Relaxed structures: TiRh2Sn

In TiRh2Sn, a fraction x of the Rh atoms was replaced by Ir. Every composition used one cell of 8 atoms with 4 of these sites, and the atoms and the lattice relaxed.

TiRh2Sn (Fmmm), relaxed in r2SCAN (our DFT code):
{"group": "Fmmm", "cell": {"a": 5.826, "b": 5.827, "c": 7.311}, "sites": [["Rh", "8f", 0.25, 0.25, 0.25], ["Sn", "4b", 0, 0, 0.5], ["Ti", "4a", 0, 0, 0]]}

TiRh2Sn (Fmmm), relaxed in PBEsol (our DFT code):
{"group": "Fmmm", "cell": {"a": 5.779, "b": 5.78, "c": 7.31}, "sites": [["Rh", "8f", 0.25, 0.25, 0.25], ["Sn", "4b", 0, 0, 0.5], ["Ti", "4a", 0, 0, 0]]}

TiRh2Sn (Fmmm), relaxed in optB86b-vdW (VASP):
{"group": "Fmmm", "cell": {"a": 5.822, "b": 5.823, "c": 7.335}, "sites": [["Rh", "8f", 0.25, 0.25, 0.25], ["Sn", "4b", 0, 0, 0.5], ["Ti", "4a", 0, 0, 0]]}

TiRh2Sn (Fmmm), relaxed in MS0 (VASP):
{"group": "Fmmm", "cell": {"a": 5.792, "b": 5.796, "c": 7.311}, "sites": [["Rh", "8f", 0.25, 0.25, 0.25], ["Sn", "4b", 0, 0, 0.5], ["Ti", "4a", 0, 0, 0]]}

TiRh2Sn (started in Fmmm), relaxed in r2SCAN+SOC (our DFT code):
{"group": "I4/mmm", "cell": {"a": 4.12, "c": 7.311}, "sites": [["Rh", "4d", 0, 0.5, 0.25], ["Sn", "2b", 0, 0, 0.5], ["Ti", "2a", 0, 0, 0]]}

TiRh2Sn (Fmmm), relaxed in HSE06 (our DFT code):
{"group": "Fmmm", "cell": {"a": 5.813, "b": 5.816, "c": 7.253}, "sites": [["Rh", "8f", 0.25, 0.25, 0.25], ["Sn", "4b", 0, 0, 0.5], ["Ti", "4a", 0, 0, 0]]}

Ti2IrRh3Sn2 (C222), relaxed in PBEsol (our DFT code):
{"group": "C222", "cell": {"a": 5.774, "b": 7.354, "c": 5.774}, "sites": [["Ir", "2c", 0, 0.5, 0.5], ["Rh", "2a", 0, 0, 0], ["Rh", "2b", 0, 0.5, 0], ["Rh", "2d", 0, 0, 0.5], ["Sn", "4k", 0.25, 0.25, 0.2444], ["Ti", "4k", 0.25, 0.25, 0.7442]]}

Ti2IrRh3Sn2 (C222), relaxed in r2SCAN+SOC (our DFT code):
{"group": "C222", "cell": {"a": 5.818, "b": 7.358, "c": 5.819}, "sites": [["Ir", "2c", 0, 0.5, 0.5], ["Rh", "2a", 0, 0, 0], ["Rh", "2b", 0, 0.5, 0], ["Rh", "2d", 0, 0, 0.5], ["Sn", "4k", 0.25, 0.25, 0.2445], ["Ti", "4k", 0.25, 0.25, 0.744]]}

Ti2IrRh3Sn2 (C222), relaxed in HSE06 (our DFT code):
{"group": "C222", "cell": {"a": 5.811, "b": 7.291, "c": 5.811}, "sites": [["Ir", "2c", 0, 0.5, 0.5], ["Rh", "2a", 0, 0, 0], ["Rh", "2b", 0, 0.5, 0], ["Rh", "2d", 0, 0, 0.5], ["Sn", "4k", 0.25, 0.25, 0.2448], ["Ti", "4k", 0.25, 0.25, 0.7445]]}

TiIrRhSn (I-4m2), relaxed in PBEsol (our DFT code):
{"group": "I-4m2", "cell": {"a": 4.081, "c": 7.389}, "sites": [["Ir", "2d", 0, 0.5, 0.75], ["Rh", "2c", 0, 0.5, 0.25], ["Sn", "2b", 0, 0, 0.5], ["Ti", "2a", 0, 0, 0]]}

TiIrRhSn (I-4m2), relaxed in optB86b-vdW (VASP):
{"group": "I-4m2", "cell": {"a": 4.112, "c": 7.414}, "sites": [["Ir", "2d", 0, 0.5, 0.75], ["Rh", "2c", 0, 0.5, 0.25], ["Sn", "2b", 0, 0, 0.5], ["Ti", "2a", 0, 0, 0]]}

TiIrRhSn (started in I-4m2), relaxed in MS0 (VASP):
{"group": "F222", "cell": {"a": 5.783, "b": 5.784, "c": 7.359}, "sites": [["Ir", "4d", 0.25, 0.25, 0.75], ["Rh", "4c", 0.25, 0.25, 0.25], ["Sn", "4b", 0, 0, 0.5], ["Ti", "4a", 0, 0, 0]]}

TiIrRhSn (I-4m2), relaxed in r2SCAN+SOC (our DFT code):
{"group": "I-4m2", "cell": {"a": 4.111, "c": 7.391}, "sites": [["Ir", "2d", 0, 0.5, 0.75], ["Rh", "2c", 0, 0.5, 0.25], ["Sn", "2b", 0, 0, 0.5], ["Ti", "2a", 0, 0, 0]]}

TiIrRhSn (started in I-4m2), relaxed in HSE06 (our DFT code):
{"group": "F222", "cell": {"a": 5.81, "b": 5.812, "c": 7.316}, "sites": [["Ir", "4c", 0.25, 0.25, 0.25], ["Rh", "4d", 0.25, 0.25, 0.75], ["Sn", "4b", 0, 0, 0.5], ["Ti", "4a", 0, 0, 0]]}

Ti2Ir3RhSn2 (C222), relaxed in PBEsol (our DFT code):
{"group": "C222", "cell": {"a": 5.766, "b": 7.433, "c": 5.767}, "sites": [["Ir", "2a", 0, 0, 0], ["Ir", "2c", 0, 0.5, 0.5], ["Ir", "2d", 0, 0, 0.5], ["Rh", "2b", 0, 0.5, 0], ["Sn", "4k", 0.25, 0.25, 0.2445], ["Ti", "4k", 0.25, 0.25, 0.7444]]}

Ti2Ir3RhSn2 (C222), relaxed in r2SCAN+SOC (our DFT code):
{"group": "C222", "cell": {"a": 5.806, "b": 7.438, "c": 5.807}, "sites": [["Ir", "2a", 0, 0, 0], ["Ir", "2c", 0, 0.5, 0.5], ["Ir", "2d", 0, 0, 0.5], ["Rh", "2b", 0, 0.5, 0], ["Sn", "4k", 0.25, 0.25, 0.2446], ["Ti", "4k", 0.25, 0.25, 0.7442]]}

Ti2Ir3RhSn2 (C222), relaxed in HSE06 (our DFT code):
{"group": "C222", "cell": {"a": 5.801, "b": 7.368, "c": 5.801}, "sites": [["Ir", "2a", 0, 0, 0], ["Ir", "2c", 0, 0.5, 0.5], ["Ir", "2d", 0, 0, 0.5], ["Rh", "2b", 0, 0.5, 0], ["Sn", "4k", 0.25, 0.25, 0.245], ["Ti", "4k", 0.25, 0.25, 0.7446]]}

TiIr2Sn (I4/mmm), relaxed in r2SCAN (our DFT code):
{"group": "I4/mmm", "cell": {"a": 4.106, "c": 7.463}, "sites": [["Ir", "4d", 0, 0.5, 0.25], ["Sn", "2b", 0, 0, 0.5], ["Ti", "2a", 0, 0, 0]]}

TiIr2Sn (I4/mmm), relaxed in PBEsol (our DFT code):
{"group": "I4/mmm", "cell": {"a": 4.076, "c": 7.468}, "sites": [["Ir", "4d", 0, 0.5, 0.25], ["Sn", "2b", 0, 0, 0.5], ["Ti", "2a", 0, 0, 0]]}

TiIr2Sn (started in I4/mmm), relaxed in MS0 (VASP):
{"group": "Fmmm", "cell": {"a": 5.764, "b": 5.768, "c": 7.426}, "sites": [["Ir", "8f", 0.25, 0.25, 0.25], ["Sn", "4b", 0, 0, 0.5], ["Ti", "4a", 0, 0, 0]]}

TiIr2Sn (I4/mmm), relaxed in r2SCAN+SOC (our DFT code):
{"group": "I4/mmm", "cell": {"a": 4.103, "c": 7.473}, "sites": [["Ir", "4d", 0, 0.5, 0.25], ["Sn", "2b", 0, 0, 0.5], ["Ti", "2a", 0, 0, 0]]}

TiIr2Sn (started in I4/mmm), relaxed in HSE06 (our DFT code):
{"group": "Fmmm", "cell": {"a": 5.795, "b": 5.797, "c": 7.406}, "sites": [["Ir", "8f", 0.25, 0.25, 0.25], ["Sn", "4b", 0, 0, 0.5], ["Ti", "4a", 0, 0, 0]]}
